Relaxed structures: Ag4In3

In Ag4In3, every Ag atom was replaced by Ni, Cu or Pd. Each began in the structure of Ag4In3, and the atoms and the lattice relaxed within its symmetry.

Ag4In3 (I4/mmm), unstable to distortion according to a learned potential, relaxed in SOGGA11 (VASP):
{"group": "I4/mmm", "cell": {"a": 3.786, "c": 21.072}, "sites": [["Ag", "4e", 0, 0, 0.141], ["Ag", "4e", 0, 0, 0.4293], ["In", "2a", 0, 0, 0], ["In", "4e", 0, 0, 0.2917]]}

Ni4In3 (I4/mmm), unstable to distortion according to a learned potential, relaxed in PBEsol (VASP):
{"group": "I4/mmm", "cell": {"a": 3.082, "c": 21.975}, "sites": [["In", "2a", 0, 0, 0], ["In", "4e", 0, 0, 0.3088], ["Ni", "4e", 0, 0, 0.1244], ["Ni", "4e", 0, 0, 0.4326]]}

Ni4In3 (I4/mmm), unstable to distortion according to a learned potential, relaxed in SOGGA11 (VASP):
{"group": "I4/mmm", "cell": {"a": 3.208, "c": 22.701}, "sites": [["In", "2a", 0, 0, 0], ["In", "4e", 0, 0, 0.308], ["Ni", "4e", 0, 0, 0.1256], ["Ni", "4e", 0, 0, 0.4323]]}

Cu4In3 (I4/mmm), unstable to distortion according to a learned potential, relaxed in PBEsol (VASP):
{"group": "I4/mmm", "cell": {"a": 3.21, "c": 21.913}, "sites": [["Cu", "4e", 0, 0, 0.1233], ["Cu", "4e", 0, 0, 0.4275], ["In", "2a", 0, 0, 0], ["In", "4e", 0, 0, 0.3025]]}

Cu4In3 (I4/mmm), unstable to distortion according to a learned potential, relaxed in SOGGA11 (VASP):
{"group": "I4/mmm", "cell": {"a": 3.328, "c": 22.457}, "sites": [["Cu", "4e", 0, 0, 0.1239], ["Cu", "4e", 0, 0, 0.427], ["In", "2a", 0, 0, 0], ["In", "4e", 0, 0, 0.3017]]}

Pd4In3 (I4/mmm), relaxed in PBEsol (VASP):
{"group": "I4/mmm", "cell": {"a": 3.463, "c": 20.138}, "sites": [["In", "2a", 0, 0, 0], ["In", "4e", 0, 0, 0.297], ["Pd", "4e", 0, 0, 0.1449], ["Pd", "4e", 0, 0, 0.4321]]}

Pd4In3 (I4/mmm), relaxed in SOGGA11 (VASP):
{"group": "I4/mmm", "cell": {"a": 3.573, "c": 20.402}, "sites": [["In", "2a", 0, 0, 0], ["In", "4e", 0, 0, 0.2977], ["Pd", "4e", 0, 0, 0.1476], ["Pd", "4e", 0, 0, 0.4326]]}

Pd4In3 (I4/mmm), held on the lattice of Ag4In3, relaxed in r2SCAN (VASP):
{"group": "I4/mmm", "cell": {"a": 3.684, "c": 20.733}, "sites": [["In", "2a", 0, 0, 0], ["In", "4e", 0, 0, 0.3003], ["Pd", "4e", 0, 0, 0.1481], ["Pd", "4e", 0, 0, 0.4335]]}

Pd4In3 (I4/mmm), held on the lattice of Ag4In3, relaxed in PBEsol (VASP):
{"group": "I4/mmm", "cell": {"a": 3.632, "c": 20.577}, "sites": [["In", "2a", 0, 0, 0], ["In", "4e", 0, 0, 0.3002], ["Pd", "4e", 0, 0, 0.1453], ["Pd", "4e", 0, 0, 0.4333]]}

Pd4In3 (I4/mmm), held on the lattice of Ag4In3, relaxed in SOGGA11 (VASP):
{"group": "I4/mmm", "cell": {"a": 3.786, "c": 21.067}, "sites": [["In", "2a", 0, 0, 0], ["In", "4e", 0, 0, 0.3001], ["Pd", "4e", 0, 0, 0.1547], ["Pd", "4e", 0, 0, 0.4343]]}
